Relaxed structures: TiSnS3Se

In TiSnS3Se, every Ti atom was replaced by Ge, Zr or Nb. Each began in the structure of TiSnS3Se, and the atoms and the lattice relaxed within its symmetry.

GeSnS3Se (P3m1), relaxed in PBE+D3(BJ) (VASP):
{"group": "P3m1", "cell": {"a": 3.589, "c": 11.659}, "sites": [["Ge", "1a", 0, 0, 0.0077], ["S", "1b", "1/3", "2/3", 0.1243], ["S", "1b", "1/3", "2/3", 0.6257], ["S", "1c", "2/3", "1/3", 0.3673], ["Se", "1c", "2/3", "1/3", 0.8788], ["Sn", "1a", 0, 0, 0.4962]]}

GeSnS3Se (P3m1), held on the lattice of TiSnS3Se, relaxed in PBE+D3(BJ) (VASP):
{"group": "P3m1", "cell": {"a": 3.557, "c": 11.566}, "sites": [["Ge", "1a", 0, 0, 0.0078], ["S", "1b", "1/3", "2/3", 0.1258], ["S", "1b", "1/3", "2/3", 0.6275], ["S", "1c", "2/3", "1/3", 0.3654], ["Se", "1c", "2/3", "1/3", 0.8773], ["Sn", "1a", 0, 0, 0.4962]]}
